Relaxed structures: TaRuIrCo

In TaRuIrCo, every Co atom was replaced by Al or Cu. Each began in the structure of TaRuIrCo, and the atoms and the lattice relaxed within its symmetry.

TaRuIrCo (Pmmm), relaxed in r2SCAN (VASP):
{"group": "Pmmm", "cell": {"a": 3.769, "b": 3.802, "c": 3.855}, "sites": [["Co", "1g", 0, 0.5, 0.5], ["Ir", "1d", 0.5, 0, 0.5], ["Ru", "1f", 0.5, 0.5, 0], ["Ta", "1a", 0, 0, 0]]}

TaRuIrCo (Pmmm), relaxed in SOGGA (VASP):
{"group": "Pmmm", "cell": {"a": 3.757, "b": 3.762, "c": 3.817}, "sites": [["Co", "1g", 0, 0.5, 0.5], ["Ir", "1d", 0.5, 0, 0.5], ["Ru", "1f", 0.5, 0.5, 0], ["Ta", "1a", 0, 0, 0]]}

TaRuIrAl (Pmmm), relaxed in SOGGA (VASP):
{"group": "Pmmm", "cell": {"a": 3.353, "b": 4.126, "c": 4.21}, "sites": [["Al", "1g", 0, 0.5, 0.5], ["Ir", "1d", 0.5, 0, 0.5], ["Ru", "1f", 0.5, 0.5, 0], ["Ta", "1a", 0, 0, 0]]}

TaRuIrCu (Pmmm), relaxed in PBEsol (VASP):
{"group": "Pmmm", "cell": {"a": 3.615, "b": 3.9, "c": 3.971}, "sites": [["Cu", "1g", 0, 0.5, 0.5], ["Ir", "1d", 0.5, 0, 0.5], ["Ru", "1f", 0.5, 0.5, 0], ["Ta", "1a", 0, 0, 0]]}

TaRuIrCu (Pmmm), relaxed in SOGGA (VASP):
{"group": "Pmmm", "cell": {"a": 3.609, "b": 3.887, "c": 3.958}, "sites": [["Cu", "1g", 0, 0.5, 0.5], ["Ir", "1d", 0.5, 0, 0.5], ["Ru", "1f", 0.5, 0.5, 0], ["Ta", "1a", 0, 0, 0]]}

TaRuIrAl (Pmmm), held on the lattice of TaRuIrCo, relaxed in r2SCAN (VASP):
{"group": "Pmmm", "cell": {"a": 3.769, "b": 3.802, "c": 3.855}, "sites": [["Al", "1g", 0, 0.5, 0.5], ["Ir", "1d", 0.5, 0, 0.5], ["Ru", "1f", 0.5, 0.5, 0], ["Ta", "1a", 0, 0, 0]]}

TaRuIrAl (Pmmm), held on the lattice of TaRuIrCo, relaxed in PBEsol (VASP):
{"group": "Pmmm", "cell": {"a": 3.764, "b": 3.774, "c": 3.828}, "sites": [["Al", "1g", 0, 0.5, 0.5], ["Ir", "1d", 0.5, 0, 0.5], ["Ru", "1f", 0.5, 0.5, 0], ["Ta", "1a", 0, 0, 0]]}

TaRuIrAl (Pmmm), held on the lattice of TaRuIrCo, relaxed in SOGGA (VASP):
{"group": "Pmmm", "cell": {"a": 3.756, "b": 3.762, "c": 3.817}, "sites": [["Al", "1g", 0, 0.5, 0.5], ["Ir", "1d", 0.5, 0, 0.5], ["Ru", "1f", 0.5, 0.5, 0], ["Ta", "1a", 0, 0, 0]]}
